Sr3HfTa2O9 (Cmmm)

This crystal was derived from Sr3HfNb2O9 (Cmmm; itself made from SrNbO3 by substitution) by replacing Nb by Ta.

How was it computed?
VASP relaxed the cell in r2SCAN, with PBE PAW potentials (O, Sr_sv, Hf_pv, Ta_pv), a 520 eV cutoff, Gaussian smearing of 0.1 eV. A copy was also relaxed with the machine-learned potential MACE-MPA-0.

Computing times, on virtual CPUs of a shared server
Method | k-points | One run
r2SCAN (VASP) | 6×6×9 | not given
r2SCAN (GPAW) | 6×6×9 | 20 min on 8 CPUs
MACE-MPA-0 | n/a | under 1 s on 1 CPU
One run is the wall time to compute the 15-atom cell from scratch, at fixed geometry with those k-points, plus any analysis of its bands, orbitals and charges, which differs between methods.

The density of states is a broadened average over interpolated bands, and can be 20% or more from the value at the Fermi level itself. The k-mesh alone can make changes of about 3% in the density of states, so its trend here is hardly resolved.

What does the calculation predict?
Method | Formation energy (eV/atom) | Volume per atom (Å³) | Bulk modulus (GPa) | Density of states within 0.4 eV of E_F (states/eV per atom)
r2SCAN | −3.333 | 13.38 | n/a | 0.18
MACE-MPA-0 | −3.168 | 13.66 | 168 | n/a

It has no band gap in r2SCAN, and the states at the Fermi level are mainly Ta d.

What is known of its stability?
At 0 K, MACE-MPA-0 finds a vibration that is very soft or unstable.

Where are the atoms?
The crystal is orthorhombic (Cmmm). Its primitive cell in extended XYZ format, in Å:
15
Lattice="2.8751 -8.6106 0 2.8751 8.6106 0 0 0 4.0533" pbc="T T T"
O 4.299 1.461 0
O 0 0 2.027
O 1.451 1.461 0
O 1.438 4.305 0
O 2.875 2.893 2.027
O 1.438 -4.305 0
O 1.451 -1.461 0
O 2.875 -2.893 2.027
O 4.299 -1.461 0
Sr 2.875 -5.751 2.027
Sr 2.875 5.751 2.027
Sr 2.875 0 2.027
Ta 2.875 2.901 0
Ta 2.875 -2.901 0
Hf 0 0 0